Relaxed structures: Hf3Ti4C2N5

The amount of Zr in Hf3Ti4C2N5 was varied, by putting it in place of one Hf atom (site 2 of 3) in cells of 42 and 28 atoms. In each cell the atoms and the lattice relaxed.

Hf3Ti4C2N5 (R3m), relaxed in PBEsol:
{"group": "R3m", "cell": {"a": 3.098, "c": 52.78}, "sites": [["C", "3a", 0, 0, 0.0689], ["C", "3a", 0, 0, 0.216], ["Hf", "3a", 0, 0, 0.1455], ["Hf", "3a", 0, 0, 0.4273], ["Hf", "3a", 0, 0, 0.9982], ["N", "3a", 0, 0, 0.3559], ["N", "3a", 0, 0, 0.503], ["N", "3a", 0, 0, 0.6401], ["N", "3a", 0, 0, 0.7872], ["N", "3a", 0, 0, 0.9286], ["Ti", "3a", 0, 0, 0.2839], ["Ti", "3a", 0, 0, 0.5718], ["Ti", "3a", 0, 0, 0.7134], ["Ti", "3a", 0, 0, 0.8602]]}

Zr substituting for Hf (site 2 of 3) in Hf3Ti4C2N5 (R3m), 11.1% Zr, relaxed in r2SCAN:
42
Lattice="-4.6827 -2.7035 0.0016 4.6816 -2.7017 -0.0008 1.5564 0.8986 17.7171" pbc="T T T"
N -0.001 -3.604 1.185
N -1.561 -0.902 1.185
N 1.56 -0.901 1.184
Ti 1.557 -4.504 2.491
Ti 0.001 -1.801 2.492
Ti 3.12 -1.804 2.491
C -1.562 -2.704 3.668
C 1.559 -2.703 3.666
C -0.001 -0.001 3.666
Hf -0.002 -3.604 4.986
Hf -1.562 -0.902 4.986
Hf 1.56 -0.901 4.986
N 1.539 -4.494 6.396
N 0.018 -1.791 6.397
N 3.12 -1.824 6.396
Zr -1.563 -2.704 7.734
Hf 1.559 -2.703 7.73
Hf -0.001 -0.001 7.73
N 0.021 -3.618 9.011
N 3.119 -3.577 9.01
N 1.535 -0.915 9.009
Ti 1.554 -4.504 10.294
Ti -0.001 -1.802 10.293
Ti 3.119 -1.806 10.293
C -1.564 -2.704 11.478
C 1.557 -2.704 11.484
C -0.003 -0.002 11.484
Ti -0.002 -3.606 12.676
Ti 3.118 -3.603 12.675
Ti 1.556 -0.903 12.676
N -3.125 -1.805 13.93
N -0.005 -1.804 13.929
N 3.118 -1.802 13.929
Ti -1.565 -2.705 15.09
Ti 1.556 -2.705 15.092
Ti 4.677 -2.704 15.091
N -0.005 -3.606 16.324
N -1.565 -0.904 16.324
N 1.556 -0.903 16.323
Hf -3.126 -1.805 17.624
Hf -0.005 -1.804 17.624
Hf 3.117 -1.804 17.622

Zr substituting for Hf (site 2 of 3) in Hf3Ti4C2N5 (R3m), 11.1% Zr, relaxed in PBEsol:
42
Lattice="-4.6488 -2.684 0.001 4.6479 -2.6825 -0.0005 1.5468 0.893 17.6043" pbc="T T T"
N -0.001 -3.578 1.192
N -1.55 -0.895 1.192
N 1.549 -0.894 1.192
Ti 1.547 -4.471 2.462
Ti 0.001 -1.788 2.462
Ti 3.098 -1.79 2.461
C -1.551 -2.684 3.636
C 1.548 -2.683 3.636
C -0.001 0 3.636
Hf -0.002 -3.578 4.961
Hf -1.55 -0.896 4.961
Hf 1.55 -0.894 4.961
N 1.532 -4.463 6.351
N 0.016 -1.78 6.351
N 3.098 -1.808 6.35
Zr -1.55 -2.684 7.686
Hf 1.548 -2.684 7.683
Hf -0.001 0 7.683
N 0.018 -3.589 8.975
N 3.097 -3.555 8.975
N 1.529 -0.906 8.974
Ti 1.546 -4.472 10.224
Ti -0.002 -1.79 10.224
Ti 3.097 -1.791 10.224
C -1.552 -2.685 11.41
C 1.547 -2.684 11.414
C -0.002 -0.001 11.414
Ti -0.001 -3.58 12.603
Ti 3.096 -3.577 12.602
Ti 1.546 -0.896 12.602
N -3.101 -1.791 13.834
N -0.003 -1.791 13.833
N 3.096 -1.789 13.833
Ti -1.553 -2.685 14.993
Ti 1.547 -2.685 14.994
Ti -0.003 -0.001 14.994
N -0.003 -3.579 16.203
N -1.552 -0.896 16.203
N 1.547 -0.896 16.202
Hf -3.102 -1.791 17.508
Hf -0.003 -1.791 17.508
Hf 3.096 -1.79 17.507

Zr substituting for Hf (site 2 of 3) in Hf3Ti4C2N5 (R3m), 16.7% Zr, relaxed in r2SCAN:
28
Lattice="3.1209 0 0 -1.5605 -2.7028 0 0 -1.8019 -35.4722" pbc="T T T"
N 1.56 -2.703 -34.276
Ti 0 -3.604 -32.962
C 0 -1.802 -31.79
Hf 1.56 -2.703 -30.478
N 0 -3.604 -29.048
Hf 0 -1.802 -27.734
N 1.56 -2.703 -26.474
Ti 0 -3.604 -25.173
C 0 -1.802 -23.991
Ti 1.56 -2.703 -22.797
N 0 -3.604 -21.542
Ti 0 -1.802 -20.381
N 1.56 -2.703 -19.147
Hf 0 -3.604 -17.846
N 0 -1.802 -16.568
Ti 1.56 -2.703 -15.259
C 1.56 -0.901 -14.084
Hf 0 -1.802 -12.756
N 1.56 -2.703 -11.371
Zr 1.56 -0.901 -9.998
N 0 -1.802 -8.674
Ti 1.56 -2.703 -7.426
C 1.56 -0.901 -6.222
Ti 0 -1.802 -5.028
N 1.56 -2.703 -3.777
Ti 1.56 -0.901 -2.614
N 0 -1.802 -1.379
Hf 1.56 -2.703 -0.079

Zr substituting for Hf (site 2 of 3) in Hf3Ti4C2N5 (R3m), 16.7% Zr, relaxed in PBEsol:
28
Lattice="3.0985 0 0 -1.5493 -2.6834 0 0 -1.7889 -35.2394" pbc="T T T"
N 1.549 -2.683 -34.036
Ti 0 -3.578 -32.761
C 0 -1.789 -31.589
Hf 1.549 -2.683 -30.269
N 0 -3.578 -28.866
Hf 0 -1.789 -27.548
N 1.549 -2.683 -26.274
Ti 0 -3.578 -25.014
C 0 -1.789 -23.828
Ti 1.549 -2.683 -22.639
N 0 -3.578 -21.407
Ti 0 -1.789 -20.246
N 1.549 -2.683 -19.037
Hf 0 -3.578 -17.732
N 0 -1.789 -16.443
Ti 1.549 -2.683 -15.172
C 1.549 -0.894 -13.998
Hf 0 -1.789 -12.665
N 1.549 -2.683 -11.297
Zr 1.549 -0.894 -9.929
N 0 -1.789 -8.601
Ti 1.549 -2.683 -7.381
C 1.549 -0.894 -6.179
Ti 0 -1.789 -4.99
N 1.549 -2.683 -3.76
Ti 1.549 -0.894 -2.597
N 0 -1.789 -1.388
Hf 1.549 -2.683 -0.083
